Relaxed structures: AgRhS2

In AgRhS2, every Ag atom was replaced by Na or K. Each began in the structure of AgRhS2, and the atoms and the lattice relaxed within its symmetry.

AgRhS2 (R-3m), relaxed in LDA (SIESTA):
{"group": "R-3m", "cell": {"a": 3.47, "c": 21.257}, "sites": [["Ag", "3a", 0, 0, 0], ["Rh", "3b", 0, 0, 0.5], ["S", "6c", 0, 0, 0.1102]]}

NaRhS2 (R-3m), unstable to distortion according to a learned potential, relaxed in PBEsol (Quantum ESPRESSO):
{"group": "R-3m", "cell": {"a": 3.582, "c": 22.585}, "sites": [["Na", "3a", 0, 0, 0], ["Rh", "3b", 0, 0, 0.5], ["S", "6c", 0, 0, 0.1158]]}

NaRhS2 (R-3m), unstable to distortion according to a learned potential, relaxed in r2SCAN (VASP):
{"group": "R-3m", "cell": {"a": 3.599, "c": 22.682}, "sites": [["Na", "3a", 0, 0, 0], ["Rh", "3b", 0, 0, 0.5], ["S", "6c", 0, 0, 0.1146]]}

NaRhS2 (R-3m), unstable to distortion according to a learned potential, relaxed in LDA (SIESTA):
{"group": "R-3m", "cell": {"a": 3.553, "c": 22.485}, "sites": [["Na", "3a", 0, 0, 0], ["Rh", "3b", 0, 0, 0.5], ["S", "6c", 0, 0, 0.1147]]}

KRhS2 (R-3m), unstable to distortion according to a learned potential, relaxed in LDA (SIESTA):
{"group": "R-3m", "cell": {"a": 3.6, "c": 24.257}, "sites": [["K", "3a", 0, 0, 0], ["Rh", "3b", 0, 0, 0.5], ["S", "6c", 0, 0, 0.1195]]}

KRhS2 (R-3m), held on the lattice of AgRhS2, relaxed in LDA (SIESTA):
{"group": "R-3m", "cell": {"a": 3.47, "c": 21.26}, "sites": [["K", "3a", 0, 0, 0], ["Rh", "3b", 0, 0, 0.5], ["S", "6c", 0, 0, 0.1171]]}
